BaCaBi2Sb2 (Cm)

The starting structure is that of BaSb2 (C2/m), with half of the Sb replaced by Bi and half of the Ba replaced by Ca in one ordered arrangement.

We optimised the atoms and lattice with plane-wave PBE in VASP, keeping the symmetry. For comparison we relaxed it with the machine-learned potential PET-OMAD-S.

Computing times, on virtual CPUs of a shared server
Method | k-points | One run
PBE (VASP) | 10×10×4 | 3 min on 4 CPUs
r2SCAN+D3(BJ) (VASP) | 10×10×4 | 7.8 min on 4 CPUs
PET-OMAD-S | n/a | under 1 s on 1 CPU
One run is the wall time to compute the 6-atom cell from scratch, at fixed geometry with those k-points, plus any analysis of its bands, orbitals and charges, which differs between methods.

A machine-learned potential finds that this structure, once disturbed, distorts and gains at least 56 meV per atom. The density of states is a broadened average over interpolated bands, and can be 20% or more from the value at the Fermi level itself.

Property | Method and value
Formation energy (eV/atom) | PBE gives −0.515, PET-OMAD-S gives −0.542
Volume per atom (Å³) | PBE gives 35.75, PET-OMAD-S gives 33.49
Bulk modulus (GPa) | PET-OMAD-S gives 31
Density of states at E_F (states/eV per atom) | PBE gives 0.49

It has no band gap in PBE, and the states at the Fermi level are mainly Bi p and Sb p.

At 0 K, PET-OMAD-S finds it unstable, with imaginary vibration in a supercell of 24 atoms (down to 38i cm⁻¹).

The crystal is monoclinic (Cm). Its primitive cell in POSCAR format:
BaCaBi2Sb2
1.0
5.1423 -2.1609 -0.4927
5.1423 2.1609 -0.4927
-1.9549 0 9.8401
Ca Sb Ba Bi
1 2 1 2
Direct
0.0004 0.0004 0.4891
0.3627 0.3627 0.238
0.6751 0.6751 0.3016
0.998 0.998 0.0115
0.3226 0.3226 0.6858
0.6413 0.6413 0.774